Relaxed structures: Nb3In

Biaxial strain was applied to Nb3In in the (110) plane. Positive strain is tensile. The atoms and the rest of the lattice relaxed, so that the only stress is the imposed one.

Nb3In (Pm-3n), relaxed in BLYP (VASP):
{"group": "Pm-3n", "cell": {"a": 5.4}, "sites": [["In", "2a", 0, 0, 0], ["Nb", "6c", 0, 0.5, 0.25]]}

Nb3In (Pm-3n), relaxed in LDA (SIESTA):
{"group": "Pm-3n", "cell": {"a": 5.233}, "sites": [["In", "2a", 0, 0, 0], ["Nb", "6c", 0, 0.5, 0.25]]}

Nb3In (Pm-3n), -1% biaxial strain in the (110) plane, relaxed in r2SCAN (our DFT code):
{"group": "Cccm", "cell": {"a": 7.433, "b": 7.652, "c": 5.256}, "sites": [["In", "4e", 0.25, 0.25, 0], ["Nb", "4b", 0, 0.5, 0.25], ["Nb", "8l", 0.1294, 0.1183, 0.5]]}

Nb3In (Pm-3n), -1% biaxial strain in the (110) plane, relaxed in PBEsol (our DFT code):
{"group": "Cccm", "cell": {"a": 7.368, "b": 7.583, "c": 5.21}, "sites": [["In", "4e", 0.25, 0.25, 0], ["Nb", "4b", 0, 0.5, 0.25], ["Nb", "8l", 0.1295, 0.1182, 0.5]]}

Nb3In (Pm-3n), -1% biaxial strain in the (110) plane, relaxed in r2SCAN+SOC (our DFT code):
{"group": "Cccm", "cell": {"a": 7.432, "b": 7.655, "c": 5.256}, "sites": [["In", "4e", 0.25, 0.25, 0], ["Nb", "4b", 0, 0.5, 0.25], ["Nb", "8l", 0.1296, 0.118, 0.5]]}

Nb3In (Pm-3n), -1% biaxial strain in the (110) plane, relaxed in HSE06 (our DFT code):
{"group": "Cccm", "cell": {"a": 7.403, "b": 7.645, "c": 5.235}, "sites": [["In", "4e", 0.25, 0.25, 0], ["Nb", "4b", 0, 0.5, 0.25], ["Nb", "8l", 0.1295, 0.1175, 0.5]]}

Nb3In (Pm-3n), -1% biaxial strain in the (110) plane, relaxed in LDA (SIESTA):
{"group": "Cccm", "cell": {"a": 7.326, "b": 7.532, "c": 5.181}, "sites": [["In", "4e", 0.25, 0.25, 0], ["Nb", "4b", 0, 0.5, 0.25], ["Nb", "8l", 0.1288, 0.119, 0.5]]}

Nb3In (Pm-3n), -0.5% biaxial strain in the (110) plane, relaxed in r2SCAN (our DFT code):
{"group": "Cccm", "cell": {"a": 7.471, "b": 7.594, "c": 5.283}, "sites": [["In", "4e", 0.25, 0.25, 0], ["Nb", "4b", 0, 0.5, 0.25], ["Nb", "8l", 0.1279, 0.1205, 0.5]]}

Nb3In (Pm-3n), -0.5% biaxial strain in the (110) plane, relaxed in PBEsol (our DFT code):
{"group": "Cccm", "cell": {"a": 7.405, "b": 7.53, "c": 5.236}, "sites": [["In", "4e", 0.25, 0.25, 0], ["Nb", "4b", 0, 0.5, 0.25], ["Nb", "8l", 0.1283, 0.12, 0.5]]}

Nb3In (Pm-3n), -0.5% biaxial strain in the (110) plane, relaxed in r2SCAN+SOC (our DFT code):
{"group": "Cccm", "cell": {"a": 7.47, "b": 7.599, "c": 5.282}, "sites": [["In", "4e", 0.25, 0.25, 0], ["Nb", "4b", 0, 0.5, 0.25], ["Nb", "8l", 0.1282, 0.1201, 0.5]]}

Nb3In (Pm-3n), -0.5% biaxial strain in the (110) plane, relaxed in HSE06 (our DFT code):
{"group": "Cccm", "cell": {"a": 7.44, "b": 7.584, "c": 5.261}, "sites": [["In", "4e", 0.25, 0.25, 0], ["Nb", "4b", 0, 0.5, 0.25], ["Nb", "8l", 0.1285, 0.1198, 0.5]]}

Nb3In (Pm-3n), -0.5% biaxial strain in the (110) plane, relaxed in LDA (SIESTA):
{"group": "Cccm", "cell": {"a": 7.363, "b": 7.477, "c": 5.207}, "sites": [["In", "4e", 0.25, 0.25, 0], ["Nb", "4b", 0, 0.5, 0.25], ["Nb", "8l", 0.1276, 0.121, 0.5]]}

Nb3In (Pm-3n), +0.5% biaxial strain in the (110) plane, relaxed in r2SCAN (our DFT code):
{"group": "Cccm", "cell": {"a": 7.434, "b": 7.546, "c": 5.336}, "sites": [["In", "4e", 0.25, 0.25, 0], ["Nb", "4b", 0, 0.5, 0.25], ["Nb", "8l", 0.1286, 0.123, 0.5]]}

Nb3In (Pm-3n), +0.5% biaxial strain in the (110) plane, relaxed in PBEsol (our DFT code):
{"group": "Cccm", "cell": {"a": 7.363, "b": 7.479, "c": 5.289}, "sites": [["In", "4e", 0.25, 0.25, 0], ["Nb", "4b", 0, 0.5, 0.25], ["Nb", "8l", 0.1293, 0.1223, 0.5]]}

Nb3In (Pm-3n), +0.5% biaxial strain in the (110) plane, relaxed in r2SCAN+SOC (our DFT code):
{"group": "Cccm", "cell": {"a": 7.428, "b": 7.545, "c": 5.335}, "sites": [["In", "4e", 0.25, 0.25, 0], ["Nb", "4b", 0, 0.5, 0.25], ["Nb", "8l", 0.129, 0.1228, 0.5]]}

Nb3In (Pm-3n), +0.5% biaxial strain in the (110) plane, relaxed in HSE06 (our DFT code):
{"group": "Cccm", "cell": {"a": 7.395, "b": 7.515, "c": 5.314}, "sites": [["In", "4e", 0.25, 0.25, 0], ["Nb", "4b", 0, 0.5, 0.25], ["Nb", "8l", 0.1289, 0.1239, 0.5]]}

Nb3In (Pm-3n), +0.5% biaxial strain in the (110) plane, relaxed in LDA (SIESTA):
{"group": "Cccm", "cell": {"a": 7.333, "b": 7.438, "c": 5.259}, "sites": [["In", "4e", 0.25, 0.25, 0], ["Nb", "4b", 0, 0.5, 0.25], ["Nb", "8l", 0.1283, 0.1229, 0.5]]}

Nb3In (Pm-3n), +1% biaxial strain in the (110) plane, relaxed in r2SCAN (our DFT code):
{"group": "Cccm", "cell": {"a": 7.372, "b": 7.583, "c": 5.362}, "sites": [["In", "4e", 0.25, 0.25, 0], ["Nb", "4b", 0, 0.5, 0.25], ["Nb", "8l", 0.1314, 0.1217, 0.5]]}

Nb3In (Pm-3n), +1% biaxial strain in the (110) plane, relaxed in PBEsol (our DFT code):
{"group": "Cccm", "cell": {"a": 7.31, "b": 7.516, "c": 5.315}, "sites": [["In", "4e", 0.25, 0.25, 0], ["Nb", "4b", 0, 0.5, 0.25], ["Nb", "8l", 0.1314, 0.1214, 0.5]]}

Nb3In (Pm-3n), +1% biaxial strain in the (110) plane, relaxed in BLYP (VASP):
{"group": "Cccm", "cell": {"a": 7.477, "b": 7.713, "c": 5.454}, "sites": [["In", "4e", 0.25, 0.25, 0], ["Nb", "4b", 0, 0.5, 0.25], ["Nb", "8l", 0.1331, 0.1204, 0.5]]}

Nb3In (Pm-3n), +1% biaxial strain in the (110) plane, relaxed in r2SCAN+SOC (our DFT code):
{"group": "Cccm", "cell": {"a": 7.366, "b": 7.583, "c": 5.362}, "sites": [["In", "4e", 0.25, 0.25, 0], ["Nb", "4b", 0, 0.5, 0.25], ["Nb", "8l", 0.1317, 0.1215, 0.5]]}

Nb3In (Pm-3n), +1% biaxial strain in the (110) plane, relaxed in MS-B86bl (VASP):
{"group": "Cccm", "cell": {"a": 7.357, "b": 7.564, "c": 5.348}, "sites": [["In", "4e", 0.25, 0.25, 0], ["Nb", "4b", 0, 0.5, 0.25], ["Nb", "8l", 0.1311, 0.1216, 0.5]]}

Nb3In (Pm-3n), +1% biaxial strain in the (110) plane, relaxed in HSE06 (our DFT code):
{"group": "Cccm", "cell": {"a": 7.341, "b": 7.552, "c": 5.34}, "sites": [["In", "4e", 0.25, 0.25, 0], ["Nb", "4b", 0, 0.5, 0.25], ["Nb", "8l", 0.1309, 0.1237, 0.5]]}

Nb3In (Pm-3n), +1% biaxial strain in the (110) plane, relaxed in LDA (SIESTA):
{"group": "Cccm", "cell": {"a": 7.28, "b": 7.475, "c": 5.285}, "sites": [["In", "4e", 0.25, 0.25, 0], ["Nb", "4b", 0, 0.5, 0.25], ["Nb", "8l", 0.1304, 0.1218, 0.5]]}

Nb3In (Pm-3n), +1% biaxial strain in the (110) plane, other dimensions held, relaxed in r2SCAN (our DFT code):
{"group": "Cccm", "cell": {"a": 7.508, "b": 7.583, "c": 5.362}, "sites": [["In", "4e", 0.25, 0.25, 0], ["Nb", "4b", 0, 0.5, 0.25], ["Nb", "8l", 0.1274, 0.1238, 0.5]]}

Nb3In (Pm-3n), +1% biaxial strain in the (110) plane, other dimensions held, relaxed in PBEsol (our DFT code):
{"group": "Cccm", "cell": {"a": 7.442, "b": 7.516, "c": 5.315}, "sites": [["In", "4e", 0.25, 0.25, 0], ["Nb", "4b", 0, 0.5, 0.25], ["Nb", "8l", 0.1279, 0.1231, 0.5]]}

Nb3In (Pm-3n), +1% biaxial strain in the (110) plane, other dimensions held, relaxed in r2SCAN+SOC (our DFT code):
{"group": "Cccm", "cell": {"a": 7.508, "b": 7.583, "c": 5.362}, "sites": [["In", "4e", 0.25, 0.25, 0], ["Nb", "4b", 0, 0.5, 0.25], ["Nb", "8l", 0.1275, 0.1237, 0.5]]}

Nb3In (Pm-3n), +1% biaxial strain in the (110) plane, other dimensions held, relaxed in HSE06 (our DFT code):
{"group": "Cccm", "cell": {"a": 7.478, "b": 7.552, "c": 5.34}, "sites": [["In", "4e", 0.25, 0.25, 0], ["Nb", "4b", 0, 0.5, 0.25], ["Nb", "8l", 0.1278, 0.1241, 0.5]]}

Nb3In (Pm-3n), +1% biaxial strain in the (110) plane, other dimensions held, relaxed in LDA (SIESTA):
{"group": "Cccm", "cell": {"a": 7.4, "b": 7.475, "c": 5.285}, "sites": [["In", "4e", 0.25, 0.25, 0], ["Nb", "4b", 0, 0.5, 0.25], ["Nb", "8l", 0.1276, 0.1233, 0.5]]}
